Crystal record: SnPt2STe4Se (Cm)

This crystal was modelled from SnPt2SSe5 (Cm; itself made from PtSe2 by substitution) by replacing 80% of the Se by Te in an ordered pattern.

Method
Structure relaxed by r2SCAN+D3(BJ) in our DFT code. Also run on that structure: the hybrid HSE06+D3(BJ) (our DFT code) and the hybrid HSE03 (our DFT code). Relaxed separately: rVV10 (our DFT code).

Computing times, on virtual CPUs of a shared AMD EPYC server
Method | k-points | One run
r2SCAN+D3(BJ) (our DFT code) | 8×6×8 | 2.5 min on 2 CPUs
r2SCAN+D3(BJ) (VASP) | 8×6×8 | not given
rVV10 (our DFT code) | 8×6×8 | 3.1 min on 1 CPU
MS1 (VASP) | 8×6×8 | not given
HSE06+D3(BJ) (our DFT code) | 8×6×8 | 88 s on 16 CPUs
HSE03 (our DFT code) | 8×6×8 | 81 s on 16 CPUs
One run is the wall time to compute the 9-atom cell from scratch, at fixed geometry with those k-points, plus any analysis of its bands, orbitals and charges, which differs between methods.

The formation energy's elemental references include the S8 molecule. HSE06+D3(BJ) tends to make a metal's bands too wide and its moments too large, so a GGA is often nearer to measurement. HSE03 tends to make a metal's bands too wide and its moments too large, so a GGA is often nearer to measurement. HSE03 is the screened hybrid HSE with about the range that was first printed for it, which is shorter than HSE06's. The density of states is a broadened average over interpolated bands, and can be 20% or more from the value at the Fermi level itself.

Properties
Property | Method and value
Formation energy (eV/atom) | r2SCAN+D3(BJ) gives −0.348, rVV10 gives −0.282
Volume per atom (Å³) | r2SCAN+D3(BJ) gives 25.74, rVV10 gives 26.55
Density of states within 0.4 eV of E_F (states/eV per atom) | r2SCAN+D3(BJ) gives 0.21, HSE06+D3(BJ) gives 0.14, rVV10 gives 0.36, HSE03 gives 0.16

It has no band gap in r2SCAN+D3(BJ). It has none in HSE06+D3(BJ) or HSE03 either.

Stability
Its r2SCAN+D3(BJ) energy of mixing from SnPt2SSe5 and SnPt2STe5 in the Cm structure is −4 meV/atom.

Structure
data_SnPt2STe4Se
_symmetry_space_group_name_H-M 'Cm'
_symmetry_Int_Tables_number 8
_cell_length_a 20.338
_cell_length_b 3.944
_cell_length_c 5.777
_cell_angle_alpha 90
_cell_angle_beta 90.65
_cell_angle_gamma 90
loop_
_atom_site_label
_atom_site_fract_x
_atom_site_fract_y
_atom_site_fract_z
S1 0.2271 0 0.1933
Se1 0.4351 0 0.7547
Te1 0.8761 0 0.2614
Te2 0.776 0 0.7364
Te3 0.1209 0 0.755
Te4 0.5665 0 0.2941
Sn1 0.9972 0 0.0069
Pt1 0.3298 0 0.9888
Pt2 0.6713 0 0.0094